Relaxed structures: La12Y3In

One point defect at a time was put into La12Y3In: La vacancy (site 1 of 5); La vacancy (site 3 of 5); La vacancy (site 4 of 5). The perfect cell has 32 atoms. Its lattice was held, and the atoms relaxed.

La12Y3In (P4/mmm), relaxed in r2SCAN+D3(BJ):
{"group": "P4/mmm", "cell": {"a": 5.126, "c": 20.878}, "sites": [["In", "1d", 0.5, 0.5, 0.5], ["La", "1a", 0, 0, 0], ["La", "1b", 0, 0, 0.5], ["La", "2g", 0, 0, 0.2499], ["La", "4i", 0, 0.5, 0.1261], ["La", "4i", 0, 0.5, 0.3793], ["Y", "1c", 0.5, 0.5, 0], ["Y", "2h", 0.5, 0.5, 0.2516]]}

A neutral La vacancy (site 1 of 5) in La12Y3In (P4/mmm), 32-atom cell, relaxed in r2SCAN (doubtful: the cells may differ in a second way, such as a distortion that only some of them made, so their differences needn't come from the stated change):
{"group": "C2", "cell": {"a": 42.801, "b": 7.321, "c": 7.321, "beta": 99.85}, "sites": [["In", "4c", 0.2499, 0.9958, 0.2507], ["La", "2a", 0, 0.4985, 0], ["La", "4c", 0.046, 0.2006, 0.7164], ["La", "4c", 0.0593, 0.2849, 0.2626], ["La", "4c", 0.0648, 0.7083, 0.8476], ["La", "4c", 0.071, 0.7758, 0.3319], ["La", "4c", 0.1234, 0.4962, 0.1164], ["La", "4c", 0.1287, 0.9943, 0.6168], ["La", "4c", 0.1849, 0.7221, 0.403], ["La", "4c", 0.1906, 0.7737, 0.9109], ["La", "4c", 0.1913, 0.223, 0.4619], ["La", "4c", 0.1921, 0.2792, 0.9726], ["La", "4c", 0.2487, 0.9953, 0.7478], ["Y", "2a", 0, 0.961, 0], ["Y", "2b", 0, 0.6513, 0.5], ["Y", "4c", 0.1234, 0.022, 0.095], ["Y", "4c", 0.124, 0.4723, 0.6302]]}

A neutral La vacancy (site 1 of 5) in La12Y3In (P4/mmm), 32-atom cell, relaxed in PBEsol:
{"group": "C2", "cell": {"a": 41.503, "b": 7.151, "c": 7.151, "beta": 99.92}, "sites": [["In", "4c", 0.25, 0.999, 0.2508], ["La", "2a", 0, 0.4941, 0], ["La", "4c", 0.049, 0.2104, 0.7376], ["La", "4c", 0.059, 0.2715, 0.2808], ["La", "4c", 0.0656, 0.7214, 0.8398], ["La", "4c", 0.0669, 0.767, 0.3236], ["La", "4c", 0.1238, 0.9945, 0.6171], ["La", "4c", 0.1244, 0.5008, 0.1211], ["La", "4c", 0.1865, 0.739, 0.4226], ["La", "4c", 0.1888, 0.7632, 0.9248], ["La", "4c", 0.19, 0.2359, 0.4509], ["La", "4c", 0.1904, 0.2625, 0.9517], ["La", "4c", 0.2498, 0.9989, 0.7492], ["Y", "2a", 0, 0.963, 0], ["Y", "2b", 0, 0.6102, 0.5], ["Y", "4c", 0.1233, 0.0232, 0.1087], ["Y", "4c", 0.1237, 0.478, 0.6256]]}

A neutral La vacancy (site 1 of 5) in La12Y3In (P4/mmm), 32-atom cell, relaxed in r2SCAN+D3(BJ) (doubtful: the cells may differ in a second way, such as a distortion that only some of them made, so their differences needn't come from the stated change):
{"group": "C2", "cell": {"a": 42.381, "b": 7.249, "c": 7.249, "beta": 99.85}, "sites": [["In", "4c", 0.2499, 0.9953, 0.2516], ["La", "2a", 0, 0.4981, 0], ["La", "4c", 0.0455, 0.2001, 0.7132], ["La", "4c", 0.059, 0.2842, 0.2626], ["La", "4c", 0.0647, 0.7088, 0.8467], ["La", "4c", 0.0711, 0.7762, 0.3322], ["La", "4c", 0.1232, 0.4961, 0.1166], ["La", "4c", 0.1288, 0.9937, 0.6168], ["La", "4c", 0.1847, 0.7209, 0.4022], ["La", "4c", 0.1904, 0.7741, 0.9102], ["La", "4c", 0.1911, 0.2221, 0.4624], ["La", "4c", 0.1921, 0.2807, 0.9745], ["La", "4c", 0.2486, 0.9946, 0.7482], ["Y", "2a", 0, 0.9606, 0], ["Y", "2b", 0, 0.6558, 0.5], ["Y", "4c", 0.1231, 0.0242, 0.0928], ["Y", "4c", 0.1239, 0.4706, 0.632]]}

A neutral La vacancy (site 3 of 5) in La12Y3In (P4/mmm), 32-atom cell, relaxed in r2SCAN (doubtful: the cells may differ in a second way, such as a distortion that only some of them made, so their differences needn't come from the stated change):
31
Lattice="-5.1769 5.1769 0 -5.1769 -5.1769 0 0 -5.1769 21.085" pbc="T T T"
Y -7.55 -2.682 0.131
Y -2.849 -2.66 0.143
La -5.196 0.018 0.076
La -5.203 2.735 2.309
La -7.353 -0.078 2.705
La -3.029 -0.076 2.782
La -5.24 -3.321 3.562
Y -2.122 -2.446 5.278
Y -8.429 -2.165 5.267
La -5.17 -0.034 5.366
La -7.225 -4.977 7.677
La -8.238 0.163 7.898
La -5.151 -2.109 7.989
La -5.181 2.219 8.194
In -7.725 -2.525 10.448
La -5.207 -5.094 10.518
In -2.614 -2.534 10.467
La -5.162 0.081 10.491
La -7.487 -5.162 12.988
La -2.875 -5.169 12.962
La -5.171 -2.257 12.997
La -5.179 -8.055 13.099
La -5.182 -5.198 15.678
Y -7.684 -2.603 15.775
Y -2.687 -2.596 15.774
La -5.193 -0.011 15.93
La -5.191 -7.505 18.258
La -8.027 -5.2 18.483
La -2.355 -5.201 18.466
La -5.193 -2.915 18.649
La -5.2 -0.126 21.013

A neutral La vacancy (site 3 of 5) in La12Y3In (P4/mmm), 32-atom cell, relaxed in PBEsol:
31
Lattice="-5.0565 5.0565 0 -5.0565 -5.0565 0 0 -5.0565 20.4414" pbc="T T T"
La -5.079 0.019 0.02
La -5.075 4.979 0.029
Y -7.434 -2.6 0.097
Y -2.736 -2.561 0.109
La -5.087 2.637 2.358
La -7.255 -0.054 2.572
La -2.895 -0.065 2.676
La -5.139 -3.183 3.311
Y -2.178 -2.461 5.129
Y -8.154 -2.123 5.128
La -5.049 -0.03 5.231
La -2.096 0.173 7.438
La -5.035 -2.203 7.678
La -7.942 0.116 7.702
La -5.07 2.281 7.886
In -7.541 -2.494 10.116
In -2.548 -2.466 10.135
La -5.044 -5.009 10.193
La -5.029 0.043 10.159
La -2.638 -5.037 12.621
La -5.057 -2.393 12.648
La -5.05 -7.692 12.676
La -7.478 -5.041 12.656
La -5.057 -5.064 15.317
Y -7.543 -2.535 15.296
Y -2.584 -2.519 15.3
La -5.074 0.007 15.335
La -5.068 -7.456 17.791
La -7.734 -5.078 17.901
La -2.41 -5.084 17.883
La -5.076 -2.675 18.035

A neutral La vacancy (site 3 of 5) in La12Y3In (P4/mmm), 32-atom cell, relaxed in r2SCAN+D3(BJ) (doubtful: the cells may differ in a second way, such as a distortion that only some of them made, so their differences needn't come from the stated change):
31
Lattice="-5.1257 5.1257 0 -5.1257 -5.1257 0 0 -5.1257 20.8784" pbc="T T T"
Y -7.452 -2.661 0.139
La -5.144 0.016 0.076
Y -2.844 -2.643 0.154
La -5.149 2.7 2.275
La -7.281 -0.087 2.688
La -3.005 -0.086 2.753
La -5.187 -3.351 3.56
Y -2.073 -2.384 5.218
Y -8.355 -2.143 5.21
La -5.121 -0.04 5.32
La -7.163 -4.919 7.605
La -3.038 -4.95 7.789
La -5.105 -2.098 7.901
La -5.131 2.215 8.103
In -7.653 -2.497 10.344
La -5.143 -5.043 10.423
In -2.587 -2.499 10.359
La -5.115 0.08 10.383
La -2.854 -5.111 12.84
La -7.408 -5.107 12.862
La -5.122 -2.211 12.869
La -5.127 -7.981 12.98
La -5.13 -5.148 15.493
Y -7.596 -2.575 15.623
Y -2.672 -2.567 15.623
La -5.142 -0.004 15.779
La -5.139 -7.414 18.073
La -7.95 -5.151 18.308
La -2.329 -5.155 18.296
La -5.142 -2.892 18.479
La -5.146 -0.134 20.799

A neutral La vacancy (site 4 of 5) in La12Y3In (P4/mmm), 32-atom cell, relaxed in r2SCAN:
31
Lattice="-5.1769 5.1769 0 -5.1769 -5.1769 0 0 -5.1769 21.085" pbc="T T T"
Y -7.244 -2.588 0.381
Y -3.11 -2.588 0.381
La -5.177 2.588 2.583
La -7.765 0 2.82
La -2.588 0 2.82
La -5.177 -4.591 4.834
La -5.177 -0.586 4.834
Y -8.335 -2.588 5.306
Y -2.018 -2.588 5.306
La -7.765 0 7.775
La -2.588 0 7.775
La -5.177 -2.588 8.084
La -5.177 2.588 8.208
La -5.177 -5.17 10.523
In -7.744 -2.588 10.495
In -2.61 -2.588 10.495
La -5.177 -0.006 10.523
La -7.765 -5.177 13.016
La -2.588 -5.177 13.016
La -5.177 -7.765 13.058
La -5.177 -2.588 13.175
La -5.177 -5.361 15.849
Y -7.708 -2.588 15.788
Y -2.645 -2.588 15.788
La -5.177 0.184 15.849
La -5.177 -2.588 18.184
La -5.177 -7.765 18.596
La -7.765 -5.177 18.574
La -2.588 -5.177 18.574
La -5.177 -4.697 21.044
La -5.177 -0.479 21.044

A neutral La vacancy (site 4 of 5) in La12Y3In (P4/mmm), 32-atom cell, relaxed in PBEsol:
31
Lattice="-5.0565 5.0565 0 -5.0565 -5.0565 0 0 -5.0565 20.4414" pbc="T T T"
Y -7.51 -2.528 0.042
Y -2.603 -2.528 0.042
La -5.057 0.087 0.029
La -5.057 4.97 0.029
La -7.585 0 2.615
La -2.528 0 2.615
La -5.057 2.528 2.577
La -5.057 -4.77 4.911
La -5.057 -0.286 4.911
Y -7.862 -2.528 5.177
Y -2.251 -2.528 5.177
La -5.057 -2.528 7.731
La -7.585 0 7.683
La -2.528 0 7.683
La -5.057 2.528 7.743
La -5.057 -5.081 10.196
In -7.584 -2.528 10.204
In -2.529 -2.528 10.204
La -5.057 0.025 10.196
La -5.057 -7.585 12.712
La -7.585 -5.057 12.694
La -2.528 -5.057 12.694
La -5.057 -2.528 12.687
Y -7.562 -2.528 15.33
Y -2.551 -2.528 15.33
La -5.057 -5.069 15.363
La -5.057 0.012 15.363
La -5.057 -7.585 17.874
La -7.585 -5.057 17.922
La -2.528 -5.057 17.922
La -5.057 -2.528 17.946

A neutral La vacancy (site 4 of 5) in La12Y3In (P4/mmm), 32-atom cell, relaxed in r2SCAN+D3(BJ):
31
Lattice="-5.1257 5.1257 0 -5.1257 -5.1257 0 0 -5.1257 20.8784" pbc="T T T"
Y -7.148 -2.563 0.402
Y -3.103 -2.563 0.402
La -5.126 2.563 2.562
La -7.689 0 2.786
La -2.563 0 2.786
La -5.126 -4.534 4.761
La -5.126 -0.592 4.761
Y -8.252 -2.563 5.248
Y -1.999 -2.563 5.248
La -7.689 0 7.699
La -2.563 0 7.699
La -5.126 -2.563 7.981
La -5.126 2.563 8.107
La -5.126 -5.127 10.412
In -7.667 -2.563 10.389
In -2.585 -2.563 10.389
La -5.126 0.002 10.412
La -5.126 -7.689 12.933
La -7.689 -5.126 12.895
La -2.563 -5.126 12.895
La -5.126 -2.563 13.044
Y -7.624 -2.563 15.639
Y -2.627 -2.563 15.639
La -5.126 -5.313 15.702
La -5.126 0.188 15.702
La -5.126 -2.563 18.027
La -5.126 -7.689 18.412
La -7.689 -5.126 18.401
La -2.563 -5.126 18.401
La -5.126 -4.642 20.844
La -5.126 -0.483 20.844
